Relaxed structures: W4S3Se4Te

In W4S3Se4Te, one Se atom in 12 (site 3 of 4) was replaced by As or Bi. All runs used one cell of 36 atoms, in which the atoms and the lattice relaxed.

W4S3Se4Te (P3m1), relaxed in r2SCAN+D3(BJ) (VASP):
{"group": "P3m1", "cell": {"a": 3.274, "c": 25.95}, "sites": [["S", "1a", 0, 0, 0.3177], ["S", "1a", 0, 0, 0.4354], ["S", "1b", "1/3", "2/3", 0.5535], ["Se", "1a", 0, 0, 0.9445], ["Se", "1b", "1/3", "2/3", 0.0677], ["Se", "1b", "1/3", "2/3", 0.1968], ["Se", "1b", "1/3", "2/3", 0.6768], ["Te", "1a", 0, 0, 0.8065], ["W", "1a", 0, 0, 0.1323], ["W", "1a", 0, 0, 0.6119], ["W", "1b", "1/3", "2/3", 0.3765], ["W", "1b", "1/3", "2/3", 0.8804]]}

W4S3Se4Te (P3m1), relaxed in rev-vdW-DF2 (VASP):
{"group": "P3m1", "cell": {"a": 3.278, "c": 25.961}, "sites": [["S", "1a", 0, 0, 0.564], ["S", "1a", 0, 0, 0.6828], ["S", "1b", "1/3", "2/3", 0.447], ["Se", "1a", 0, 0, 0.0549], ["Se", "1b", "1/3", "2/3", 0.3224], ["Se", "1b", "1/3", "2/3", 0.8023], ["Se", "1b", "1/3", "2/3", 0.933], ["Te", "1a", 0, 0, 0.1946], ["W", "1a", 0, 0, 0.3882], ["W", "1a", 0, 0, 0.8676], ["W", "1b", "1/3", "2/3", 0.1199], ["W", "1b", "1/3", "2/3", 0.6234]]}

As substituting for Se (site 3 of 4) in W4S3Se4Te (P3m1), 1 in 12, relaxed in r2SCAN+D3(BJ) (VASP):
{"group": "P31m", "cell": {"a": 5.678, "c": 25.82}, "sites": [["As", "1a", 0, 0, 0.1985], ["S", "1a", 0, 0, 0.5528], ["S", "2b", "1/3", "2/3", 0.5528], ["S", "3c", 0, 0.6664, 0.4341], ["S", "3c", 0, 0.6675, 0.316], ["Se", "1a", 0, 0, 0.0688], ["Se", "1a", 0, 0, 0.6766], ["Se", "2b", "1/3", "2/3", 0.0685], ["Se", "2b", "1/3", "2/3", 0.1979], ["Se", "2b", "1/3", "2/3", 0.6766], ["Se", "3c", 0, 0.6667, 0.9456], ["Te", "3c", 0, 0.6667, 0.807], ["W", "1a", 0, 0, 0.3751], ["W", "1a", 0, 0, 0.8812], ["W", "2b", "1/3", "2/3", 0.3749], ["W", "2b", "1/3", "2/3", 0.8812], ["W", "3c", 0, 0.6667, 0.6114], ["W", "3c", 0, 0.6681, 0.1336]]}

As substituting for Se (site 3 of 4) in W4S3Se4Te (P3m1), 1 in 12, relaxed in rev-vdW-DF2 (VASP):
{"group": "P31m", "cell": {"a": 5.682, "c": 25.842}, "sites": [["As", "1a", 0, 0, 0.1999], ["S", "1a", 0, 0, 0.5523], ["S", "2b", "1/3", "2/3", 0.5523], ["S", "3c", 0, 0.6664, 0.4349], ["S", "3c", 0, 0.6676, 0.3156], ["Se", "1a", 0, 0, 0.0681], ["Se", "1a", 0, 0, 0.6774], ["Se", "2b", "1/3", "2/3", 0.0677], ["Se", "2b", "1/3", "2/3", 0.1988], ["Se", "2b", "1/3", "2/3", 0.6774], ["Se", "3c", 0, 0.6667, 0.946], ["Te", "3c", 0, 0.6667, 0.8057], ["W", "1a", 0, 0, 0.3754], ["W", "1a", 0, 0, 0.8808], ["W", "2b", "1/3", "2/3", 0.3752], ["W", "2b", "1/3", "2/3", 0.8808], ["W", "3c", 0, 0.6667, 0.6114], ["W", "3c", 0, 0.6678, 0.1336]]}

Bi substituting for Se (site 3 of 4) in W4S3Se4Te (P3m1), 1 in 12, spin-polarized, relaxed in r2SCAN+D3(BJ) (VASP):
{"group": "P31m", "cell": {"a": 5.671, "c": 26.304}, "sites": [["Bi", "1a", 0, 0, 0.2083], ["S", "1a", 0, 0, 0.5557], ["S", "2b", "1/3", "2/3", 0.5557], ["S", "3c", 0, 0.6656, 0.3229], ["S", "3c", 0, 0.667, 0.4391], ["Se", "1a", 0, 0, 0.0644], ["Se", "1a", 0, 0, 0.6773], ["Se", "2b", "1/3", "2/3", 0.0624], ["Se", "2b", "1/3", "2/3", 0.1908], ["Se", "2b", "1/3", "2/3", 0.6773], ["Se", "3c", 0, 0.6668, 0.9414], ["Te", "3c", 0, 0.6666, 0.8052], ["W", "1a", 0, 0, 0.3808], ["W", "1a", 0, 0, 0.8781], ["W", "2b", "1/3", "2/3", 0.3811], ["W", "2b", "1/3", "2/3", 0.8782], ["W", "3c", 0, 0.6642, 0.1264], ["W", "3c", 0, 0.6667, 0.6132]]}

Bi substituting for Se (site 3 of 4) in W4S3Se4Te (P3m1), 1 in 12, spin-polarized, relaxed in rev-vdW-DF2 (VASP):
{"group": "P31m", "cell": {"a": 5.675, "c": 26.343}, "sites": [["Bi", "1a", 0, 0, 0.2094], ["S", "1a", 0, 0, 0.5552], ["S", "2b", "1/3", "2/3", 0.5552], ["S", "3c", 0, 0.6655, 0.3228], ["S", "3c", 0, 0.667, 0.4399], ["Se", "1a", 0, 0, 0.063], ["Se", "1a", 0, 0, 0.6781], ["Se", "2b", "1/3", "2/3", 0.0616], ["Se", "2b", "1/3", "2/3", 0.1913], ["Se", "2b", "1/3", "2/3", 0.6781], ["Se", "3c", 0, 0.6668, 0.9418], ["Te", "3c", 0, 0.6666, 0.804], ["W", "1a", 0, 0, 0.3812], ["W", "1a", 0, 0, 0.8777], ["W", "2b", "1/3", "2/3", 0.3815], ["W", "2b", "1/3", "2/3", 0.8777], ["W", "3c", 0, 0.6658, 0.1263], ["W", "3c", 0, 0.6667, 0.6133]]}
